Relaxed structures from a DFT study of interstitial F in GeSi (F-43m)

They can include metastable forms and reference structures, such as a clean host or a free molecule. Learned potentials proposed many of the starting structures, and made any amorphous part.

A periodic cell (FGe64Si64, charge +1), relaxed in r2SCAN:
129
Lattice="-11.0936 0 11.0936 0 11.0936 11.0936 -11.0936 11.0936 0" pbc="T T T"
Ge -0.022 2.782 2.781
Ge -2.767 5.557 2.789
Ge -5.625 8.354 2.834
Ge -8.36 11.113 2.785
Si -4.167 4.162 4.159
Si -6.972 6.924 4.171
Si -9.736 9.715 4.165
Si -12.5 12.484 4.164
Ge -5.557 5.55 5.538
Ge -8.33 8.327 5.527
Ge -2.782 2.778 5.554
Ge -2.784 8.321 5.552
Ge -11.118 11.098 5.559
Ge -5.571 11.101 5.556
Ge -8.332 13.869 5.551
Ge -11.092 16.64 5.559
Si -6.934 4.152 6.916
Si -9.674 6.904 6.877
Si -4.173 6.934 6.929
Si -12.505 9.696 6.936
Si -6.951 9.702 6.93
Si -15.261 12.48 6.936
Si -9.719 12.483 6.935
Si -12.488 15.259 6.937
Ge -11.023 8.322 8.242
Ge -5.558 2.775 8.317
Ge -8.312 5.537 8.306
Ge -2.786 5.548 8.317
Ge -16.628 8.308 8.342
Ge -5.558 8.318 8.312
Ge -0.008 8.317 8.317
Ge -13.869 11.104 8.341
Ge -8.329 11.094 8.316
Ge -2.78 11.086 8.311
Ge -11.093 13.878 8.32
Ge -8.32 16.639 8.321
Si -12.237 6.637 9.385
Si -9.704 4.146 9.68
Si -6.939 6.931 9.698
Si -9.698 9.694 9.706
Si -4.167 9.702 9.697
Si -15.387 9.849 9.722
Si -18.089 12.528 9.689
Si -12.487 12.503 9.707
Si -6.931 12.476 9.698
Si -15.268 15.259 9.702
Si -9.706 15.259 9.71
Si -12.489 18.027 9.702
F -13.496 7.553 10.071
Ge -8.353 2.788 11.095
Ge -11.065 5.511 11.108
Ge -5.56 5.544 11.09
Ge -16.625 5.563 11.064
Ge -8.309 8.318 11.092
Ge -2.782 8.316 11.086
Ge -11.088 11.107 11.065
Ge -5.546 11.088 11.085
Ge -0.008 11.091 11.089
Ge -16.752 11.195 11.123
Ge -2.775 13.849 11.085
Ge -13.882 13.875 11.092
Ge -8.308 13.868 11.08
Ge -11.102 16.64 11.088
Ge -8.337 19.419 11.094
Ge -14.251 8.722 11.482
Si -12.505 4.159 12.472
Si -9.7 6.942 12.474
Si -18.076 9.731 12.492
Si -6.925 9.706 12.479
Si -12.427 9.769 12.542
Si -20.829 12.495 12.478
Si -15.278 12.512 12.487
Si -9.692 12.478 12.466
Si -4.162 12.473 12.477
Si -18.049 15.262 12.473
Si -12.485 15.252 12.474
Si -6.911 15.256 12.46
Si -15.261 18.024 12.472
Si -9.715 18.026 12.475
Si -12.487 20.797 12.472
Si -15.348 6.932 12.583
Ge -11.095 13.853 13.843
Ge -8.314 16.632 13.839
Ge -8.331 5.546 13.874
Ge -11.085 8.301 13.887
Ge -13.9 11.117 13.886
Ge -8.313 11.089 13.86
Ge -2.774 11.087 13.862
Ge -16.666 13.886 13.876
Ge -5.541 13.865 13.858
Ge -13.875 16.634 13.856
Ge -16.64 19.405 13.865
Ge -11.1 19.412 13.86
Si -12.476 12.469 15.233
Si -6.926 12.478 15.245
Si -9.694 15.237 15.217
Si -12.484 18.02 15.236
Si -15.256 20.799 15.247
Si -12.483 6.937 15.274
Si -15.272 9.716 15.275
Si -9.692 9.706 15.254
Si -18.045 12.487 15.255
Si -20.812 15.256 15.257
Si -15.262 15.261 15.251
Si -18.027 18.027 15.253
Ge -11.098 11.081 16.626
Ge -13.886 13.817 16.583
Ge -8.32 13.857 16.624
Ge -16.644 16.642 16.65
Ge -11.084 16.617 16.592
Ge -19.404 19.409 16.647
Ge -13.868 19.404 16.624
Ge -16.635 22.184 16.636
Si -12.444 15.146 17.912
Si -12.484 9.707 18.022
Si -15.259 12.477 18.02
Si -9.698 12.46 18.007
Si -18.031 15.254 18.028
Si -20.798 18.032 18.032
Si -15.231 18.021 18.026
Si -18.007 20.796 18.03
Ge -13.845 16.481 19.258
Ge -11.086 13.834 19.394
Ge -16.641 13.866 19.409
Ge -19.415 22.173 19.405
Si -12.484 12.471 20.788
Si -15.229 15.244 20.785
Si -18.041 18.037 20.803
Si -20.811 20.803 20.794

A periodic cell (FGe27Si27, charge +1), relaxed in HSE06:
55
Lattice="-8.3202 0 8.3202 0 8.3202 8.3202 -8.3202 8.3202 0" pbc="T T T"
Ge -2.859 2.855 0.042
Ge -5.528 5.515 0.042
Ge -0.395 0.361 0.39
Ge -2.741 0.045 2.747
Ge -5.574 2.772 2.808
Ge -8.302 5.52 2.82
Ge -2.808 5.566 2.808
Ge -5.579 8.315 2.807
Ge -0.041 2.86 2.865
Si -4.181 4.164 4.184
Si -6.951 6.94 4.199
Si -9.717 9.733 4.204
Ge -11.07 5.534 5.548
Ge -0.043 5.523 5.533
Ge -8.317 2.747 5.593
Ge -2.806 2.774 5.58
Ge -5.569 5.533 5.569
Ge -8.337 8.324 5.571
Ge -2.81 8.316 5.575
Ge -5.564 11.091 5.564
Si -9.717 6.937 6.947
Si -12.501 9.68 6.948
Si -6.947 9.713 6.949
Si -6.96 4.17 6.961
Si -4.197 6.94 6.951
Si -9.714 12.47 6.958
Ge -5.596 2.743 8.317
Ge -2.819 5.52 8.303
Ge -8.341 5.551 8.343
Ge -11.1 8.314 8.331
Ge -5.568 8.323 8.338
Ge -8.336 11.077 8.338
Si -9.739 4.201 9.739
Si -6.945 6.936 9.717
Si -12.498 6.961 9.722
Si -9.723 9.703 9.723
Si -4.199 9.73 9.72
Si -12.503 12.442 9.697
Si -6.954 12.468 9.717
Si -9.748 15.166 9.749
Si -15.279 9.812 9.85
Ge -5.543 5.536 11.07
Ge -8.33 8.314 11.099
Ge -11.105 11.083 11.103
Si -12.377 15.215 12.38
Si -9.723 6.963 12.496
Si -12.497 9.72 12.493
Si -6.947 9.68 12.5
Si -9.701 12.444 12.501
Si -15.239 12.514 12.504
Ge -13.718 16.612 13.717
Si -14.961 15.021 14.966
Si -12.5 12.507 15.24
Si -9.848 9.812 15.27
F -15.709 16.344 15.729

A periodic cell (FGe27Si27, net moment 1 μB), relaxed in HSE06:
55
Lattice="-8.3202 0 8.3202 0 8.3202 8.3202 -8.3202 8.3202 0" pbc="T T T"
Ge -2.843 2.846 0.011
Ge -5.543 5.522 0.037
Ge -0.579 0.563 0.595
Ge -0.01 2.843 2.837
Ge -8.315 5.521 2.802
Ge -2.794 5.56 2.794
Ge -5.576 8.329 2.791
Si -4.17 4.157 4.172
Si -6.948 6.939 4.178
Si -9.715 9.716 4.152
Ge -0.036 5.522 5.542
Ge -8.307 2.748 5.567
Ge -5.555 5.541 5.554
Ge -8.338 8.325 5.552
Ge -2.787 8.328 5.579
Ge -11.105 11.073 5.555
Ge -5.563 11.092 5.561
Si -6.94 4.164 6.945
Si -9.709 6.931 6.936
Si -4.176 6.935 6.949
Si -12.486 9.679 6.93
Si -6.944 9.704 6.944
Si -9.718 12.462 6.945
Ge -8.332 5.542 8.333
Ge -2.798 5.515 8.313
Ge -11.095 8.307 8.325
Ge -5.551 8.323 8.337
Ge -13.873 11.07 8.305
Ge -8.33 11.078 8.332
Si -9.727 4.184 9.727
Si -6.936 6.931 9.708
Si -12.498 6.955 9.721
Si -9.72 9.702 9.721
Si -4.162 9.719 9.717
Si -12.493 12.454 9.693
Si -6.946 12.466 9.721
Si -9.745 15.175 9.74
Si -15.246 9.821 9.801
Ge -8.324 8.307 11.096
Ge -11.103 11.087 11.107
Ge -5.559 11.076 11.112
Ge -13.868 13.847 11.079
Ge -11.083 16.625 11.079
Si -12.423 15.211 12.418
Si -9.72 6.955 12.498
Si -12.494 9.712 12.497
Si -6.934 9.679 12.492
Si -15.251 12.514 12.505
Si -9.694 12.455 12.501
Ge -13.76 16.595 13.76
Ge -11.083 13.849 13.871
Si -15.04 15.077 15.039
Si -9.804 9.815 15.258
Si -12.51 12.512 15.252
F -15.801 16.295 15.804

A periodic cell (FGe27Si27, charge -1), relaxed in HSE06:
55
Lattice="-8.3202 0 8.3202 0 8.3202 8.3202 -8.3202 8.3202 0" pbc="T T T"
Si -4.144 4.096 4.108
Si -6.916 6.88 4.124
Si -9.689 9.66 4.126
Ge -5.553 5.415 5.485
Ge -8.309 8.275 5.512
Ge -11.069 11.051 5.503
F -5.421 8.151 5.621
Si -4.326 7.073 6.715
Si -6.931 4.096 6.893
Si -9.7 6.902 6.888
Si -12.468 9.679 6.89
Si -6.936 9.688 6.915
Si -9.742 12.499 6.899
Ge -2.881 5.627 8.158
Ge -8.304 5.509 8.277
Ge -11.079 8.283 8.278
Ge -13.857 11.051 8.289
Ge -8.339 11.09 8.254
Ge -5.56 8.306 8.352
Si -12.461 12.499 9.618
Si -9.737 15.2 9.621
Si -9.692 4.124 9.668
Si -12.469 6.902 9.657
Si -6.932 6.905 9.69
Si -15.231 9.66 9.672
Si -9.705 9.705 9.652
Si -4.149 9.683 9.685
Si -6.947 12.46 9.658
Ge -8.322 8.297 11.039
Ge -11.103 11.089 11.019
Ge -5.546 11.066 11.038
Ge -8.324 13.858 11.035
Ge -11.074 16.603 11.047
Ge -11.081 5.51 11.056
Ge -13.847 8.272 11.05
Ge -16.621 11.047 11.059
Ge -13.858 13.824 11.052
Si -9.67 6.905 12.43
Si -12.444 9.688 12.422
Si -6.927 9.682 12.431
Si -15.229 12.441 12.449
Si -9.7 12.46 12.412
Si -12.47 15.227 12.434
Ge -11.008 8.307 13.801
Ge -5.539 8.288 13.821
Ge -13.849 11.052 13.83
Ge -8.321 11.064 13.813
Ge -16.626 13.822 13.822
Ge -11.082 13.829 13.821
Si -9.673 9.683 15.212
Si -12.471 12.451 15.206
Si -15.245 15.225 15.209
Ge -11.084 11.052 16.596
Ge -13.857 13.827 16.596
Ge -16.63 16.602 16.607

A periodic cell (FGe27Si27, charge +1), relaxed in DD-RSH-CAM:
55
Lattice="-8.3202 0 8.3202 0 8.3202 8.3202 -8.3202 8.3202 0" pbc="T T T"
Ge -2.861 2.857 0.04
Ge -5.535 5.519 0.047
Ge -0.384 0.351 0.379
Ge -2.728 0.047 2.735
Ge -5.57 2.769 2.81
Ge -8.3 5.515 2.825
Ge -2.807 5.562 2.806
Ge -5.575 8.314 2.807
Ge -0.039 2.864 2.868
Si -4.183 4.168 4.185
Si -6.949 6.941 4.197
Si -9.714 9.733 4.202
Ge -11.071 5.534 5.548
Ge -0.048 5.528 5.54
Ge -8.318 2.741 5.596
Ge -2.808 2.771 5.577
Ge -5.571 5.534 5.572
Ge -8.335 8.323 5.571
Ge -2.81 8.316 5.57
Ge -5.566 11.093 5.565
Si -9.719 6.94 6.948
Si -4.195 6.941 6.948
Si -12.504 9.682 6.947
Si -6.961 4.168 6.961
Si -6.949 9.716 6.951
Si -9.719 12.469 6.956
Ge -5.6 2.737 8.318
Ge -2.824 5.515 8.302
Ge -8.34 5.553 8.342
Ge -11.104 8.315 8.332
Ge -5.568 8.322 8.336
Ge -8.336 11.082 8.339
Si -9.736 4.199 9.736
Si -6.946 6.94 9.719
Si -12.497 6.959 9.724
Si -9.722 9.705 9.721
Si -4.197 9.728 9.717
Si -12.508 12.439 9.697
Si -6.952 12.467 9.722
Si -9.738 15.153 9.74
Si -15.28 9.809 9.853
Ge -5.543 5.536 11.071
Ge -8.331 8.316 11.103
Ge -11.104 11.084 11.103
Si -12.368 15.215 12.371
Si -9.726 6.961 12.494
Si -12.498 9.723 12.493
Si -6.945 9.683 12.503
Si -9.7 12.441 12.505
Si -15.239 12.523 12.511
Ge -13.714 16.611 13.713
Si -14.971 15.038 14.975
Si -12.507 12.515 15.24
Si -9.851 9.809 15.27
F -15.713 16.335 15.734

A periodic cell (FGe27Si27, net moment 1 μB), relaxed in DD-RSH-CAM:
55
Lattice="-8.3202 0 8.3202 0 8.3202 8.3202 -8.3202 8.3202 0" pbc="T T T"
Ge -2.847 2.852 0.015
Ge -5.551 5.532 0.052
Ge -0.542 0.52 0.562
Ge -0.012 2.851 2.843
Ge -8.31 5.507 2.816
Ge -2.798 5.552 2.797
Ge -5.574 8.329 2.795
Si -4.178 4.159 4.18
Si -6.948 6.94 4.18
Si -9.706 9.713 4.15
Ge -11.106 11.067 5.546
Ge -8.304 2.738 5.572
Ge -11.08 5.531 5.552
Ge -5.561 5.539 5.561
Ge -0.05 5.534 5.552
Ge -8.337 8.321 5.556
Ge -2.791 8.328 5.576
Ge -5.569 11.096 5.568
Si -6.944 4.161 6.949
Si -9.711 6.935 6.939
Si -4.178 6.936 6.947
Si -12.486 9.679 6.926
Si -6.948 9.707 6.947
Si -9.722 12.456 6.941
Ge -8.331 5.544 8.332
Ge -2.811 5.5 8.305
Ge -11.097 8.311 8.327
Ge -5.555 8.318 8.335
Ge -13.875 11.062 8.301
Ge -8.331 11.082 8.336
Si -9.725 4.189 9.724
Si -6.94 6.934 9.711
Si -12.495 6.96 9.727
Si -9.721 9.707 9.722
Si -4.162 9.715 9.71
Si -12.502 12.446 9.696
Si -6.943 12.461 9.728
Si -9.731 15.145 9.723
Si -15.245 9.825 9.808
Ge -5.55 5.527 11.077
Ge -8.326 8.31 11.098
Ge -11.105 11.086 11.109
Ge -5.55 11.069 11.113
Ge -11.058 16.629 11.056
Si -12.407 15.209 12.401
Si -9.727 6.958 12.492
Si -12.5 9.72 12.502
Si -6.931 9.679 12.492
Si -9.697 12.447 12.51
Si -15.251 12.528 12.516
Ge -13.751 16.592 13.75
Si -15.049 15.093 15.049
Si -9.81 9.816 15.257
Si -12.519 12.526 15.251
F -15.785 16.338 15.793

A periodic cell (FGe27Si27, charge -1), relaxed in DD-RSH-CAM:
55
Lattice="-8.3202 0 8.3202 0 8.3202 8.3202 -8.3202 8.3202 0" pbc="T T T"
Ge -5.536 8.275 2.749
Si -4.146 4.101 4.103
Si -6.945 6.873 4.116
Si -9.687 9.656 4.125
Ge -5.561 5.43 5.473
Ge -8.299 8.284 5.525
Ge -5.519 11.036 5.522
Ge -11.07 11.051 5.499
F -5.357 8.136 5.676
Si -4.351 7.117 6.678
Si -6.931 4.102 6.888
Si -9.698 6.905 6.901
Si -12.468 9.678 6.887
Si -6.936 9.695 6.942
Si -9.747 12.502 6.9
Ge -2.895 5.637 8.137
Ge -8.308 5.497 8.28
Ge -11.083 8.285 8.286
Ge -13.854 11.052 8.284
Ge -8.343 11.096 8.262
Ge -5.563 8.29 8.359
Si -12.454 12.504 9.605
Si -9.751 15.203 9.604
Si -9.7 4.114 9.663
Si -12.475 6.908 9.668
Si -6.932 6.887 9.696
Si -15.229 9.661 9.672
Si -9.7 9.702 9.66
Si -4.156 9.681 9.683
Si -6.95 12.469 9.66
Ge -11.084 5.504 11.049
Ge -8.316 8.285 11.042
Ge -11.101 11.094 11.014
Ge -5.548 11.068 11.037
Ge -8.345 13.862 11.023
Ge -11.074 16.601 11.043
Ge -16.623 11.044 11.056
Ge -13.849 13.81 11.057
Si -9.663 6.89 12.429
Si -12.426 9.698 12.417
Si -6.927 9.682 12.427
Si -9.705 12.467 12.416
Si -12.47 15.228 12.432
Si -15.222 12.425 12.452
Ge -10.991 8.307 13.792
Ge -5.539 8.286 13.819
Ge -8.316 11.067 13.808
Ge -16.619 13.806 13.822
Ge -11.082 13.836 13.828
Si -9.669 9.689 15.206
Si -12.473 12.459 15.21
Si -15.247 15.224 15.203
Ge -11.091 11.044 16.589
Ge -13.858 13.834 16.6
Ge -16.629 16.602 16.603
